Orthorhombic Hf2Ti2Hg2AlGa from first principles

This crystal was derived from HfTiInAl (P4mm) by making a 2 + 2 superlattice of Al and Ga (100) planes, then replacing In by Hg.

r2SCAN: meta-GGA DFT (our DFT code), gave the structure
HSE06: hybrid DFT (our DFT code), relaxed for itself
PBEsol: plane-wave DFT (our DFT code), relaxed for itself

Computing times, on virtual CPUs of a shared AMD EPYC server
Method | k-points | One run
r2SCAN (our DFT code) | 11×4×3 | 3.5 min on 2 CPUs
r2SCAN (VASP) | 11×4×3 | not given
PBEsol (our DFT code) | 11×4×3 | 2.8 min on 1 CPU
r2SCAN+SOC (our DFT code) | 11×4×3 | 7.9 min on 6 CPUs
MS-B86bl (VASP) | 11×4×3 | not given
HSE12 (our DFT code) | 10×4×3 | 8.4 min on 12 CPUs
HSE06 (our DFT code) | 10×4×3 | 4.7 min on 16 CPUs
One run is the wall time to compute the 16-atom cell from scratch, at fixed geometry with those k-points, plus any analysis of its bands, orbitals and charges, which differs between methods.

HSE06 tends to make a metal's bands too wide and its moments too large, so a GGA is often nearer to measurement. The density of states is a broadened average over interpolated bands, and can be 20% or more from the value at the Fermi level itself.

data_Hf2Ti2Hg2AlGa
_symmetry_space_group_name_H-M 'Pmm2'
_symmetry_Int_Tables_number 25
_cell_length_a 2.972
_cell_length_b 11.807
_cell_length_c 8.297
_cell_angle_alpha 90
_cell_angle_beta 90
_cell_angle_gamma 90
loop_
_atom_site_label
_atom_site_fract_x
_atom_site_fract_y
_atom_site_fract_z
Ga1 0.5 0.1297 0.2383
Al1 0.5 0.3775 0.2387
Ti1 0 0.2474 0.4626
Ti2 0 0 0.4552
Ti3 0 0.5 0.4669
Hg1 0.5 0.1228 0.7193
Hg2 0.5 0.3731 0.7172
Hf1 0 0.2491 0.9942
Hf2 0 0 0.0026
Hf3 0 0.5 0.9895

At 0 K, the machine-learned potential SevenNet-0 finds no imaginary vibration in a supercell of 64 atoms.

Property | Method and value
Formation energy (eV/atom) | r2SCAN gives −0.267, HSE06 gives −0.255, PBEsol gives −0.304
Volume per atom (Å³) | r2SCAN gives 18.20, HSE06 gives 18.27, PBEsol gives 17.79
Density of states within 0.4 eV of E_F (states/eV per atom) | r2SCAN gives 0.79, HSE06 gives 0.62, PBEsol gives 0.83

It has no band gap in r2SCAN, and the states at the Fermi level are mainly Ti d and Hf d. It has none in HSE12 or HSE06 either.